Crystal record: TaNi5 (P4/mmm)

TaNi5 was derived from TaAu5 (P4/mmm) by replacing Au by Ni.

How was it computed?
VASP relaxed the cell in PBEsol, with PBE PAW potentials (Ni, Ta_pv), a 450 eV cutoff, Gaussian smearing of 0.1 eV. A copy was also relaxed with the machine-learned potential SevenNet-l3i5 and r2SCAN (VASP).

Computing times, on virtual CPUs of a shared Intel Xeon server
Method | k-points | One run
PBEsol (VASP) | 13×13×3 | 3.1 min on 1 CPU
r2SCAN (VASP) | 13×13×3 | 4.6 min on 4 CPUs
SevenNet-l3i5 | n/a | under 1 s on 1 CPU
One run is the wall time to compute the 6-atom cell from scratch, at fixed geometry with those k-points, plus any analysis of its bands, orbitals and charges, which differs between methods.

The cell's proportions changed by 67% as it relaxed. A machine-learned potential finds that this structure, once disturbed, distorts and gains at least 18 meV per atom. The density of states is a broadened average over interpolated bands, and can be 20% or more from the value at the Fermi level itself. Bulk TaNi5 was computed with parallel spins. At its relaxed geometry under PBEsol, the lower of two antiparallel starts ends within 15 meV per magnetic atom, so the true order is left open.

Where are the atoms?
The crystal is tetragonal (P4/mmm). Its primitive cell in extended XYZ format, in Å:
6
Lattice="3.0522 0 0 0 0 -3.0522 0 7.5341 0" pbc="T T T"
Ta 0 0 0
Ni 1.526 3.767 -1.526
Ni 0 2.554 0
Ni 0 4.98 0
Ni 1.526 1.331 -1.526
Ni 1.526 6.203 -1.526

What is known of its stability?
At 0 K, SevenNet-l3i5 finds it unstable against strain.

What does the calculation predict?
Property | Method and value
Formation energy (eV/atom) | PBEsol gives −0.085, SevenNet-l3i5 gives −0.071, r2SCAN gives −0.051
Spin moment per atom (μB) | PBEsol gives 0.15, r2SCAN gives 0.24
Volume per atom (Å³) | PBEsol gives 11.70, SevenNet-l3i5 gives 12.31, r2SCAN gives 11.87
Density of states at E_F (states/eV per atom) | PBEsol gives 0.96, r2SCAN gives 0.61

It has no band gap in PBEsol, and the states at the Fermi level are mainly Ni d.